Crystal record: TaNbBi2 (Imm2)

TaNbBi2 was derived from TaNbP2 (Imm2; itself made from NbP by substitution) by replacing P by Bi.

PBE: plane-wave DFT (GPAW), gave the structure
PET-OMat-S: machine-learned potential, relaxed for itself
rVV10: plane-wave DFT (VASP), relaxed for itself

Computing times, on virtual CPUs of a shared server
Method | k-points | One run
PBE (GPAW) | 8×8×8 | 2.3 min on 8 CPUs
rVV10 (VASP) | 8×8×8 | not given
mBJ (VASP) | 8×8×8 | not given
PET-OMat-S | n/a | under 1 s on 1 CPU
One run is the wall time to compute the 4-atom cell from scratch, at fixed geometry with those k-points, plus any analysis of its bands, orbitals and charges, which differs between methods.

data_TaNbBi2
_symmetry_space_group_name_H-M 'Imm2'
_symmetry_Int_Tables_number 44
_cell_length_a 3.814
_cell_length_b 3.874
_cell_length_c 12.569
_cell_angle_alpha 90
_cell_angle_beta 90
_cell_angle_gamma 90
loop_
_atom_site_label
_atom_site_fract_x
_atom_site_fract_y
_atom_site_fract_z
Bi1 0 0 0.9193
Bi2 0 0.5 0.1691
Nb1 0 0 0.4972
Ta1 0.5 0 0.2491

At 0 K, PBE finds no imaginary vibration at the zone centre. In PBE it is unstable against its elements.

Method | Formation energy (eV/atom) | Volume per atom (Å³) | Bulk modulus (GPa) | Highest TO phonon at Γ (cm⁻¹)
PBE | 0.414 | 23.21 | 112 | 203
PET-OMat-S | 0.503 | 23.35 | 110 | 198
rVV10 | 0.524 | 23.97 | n/a | n/a

It has no band gap in PBE.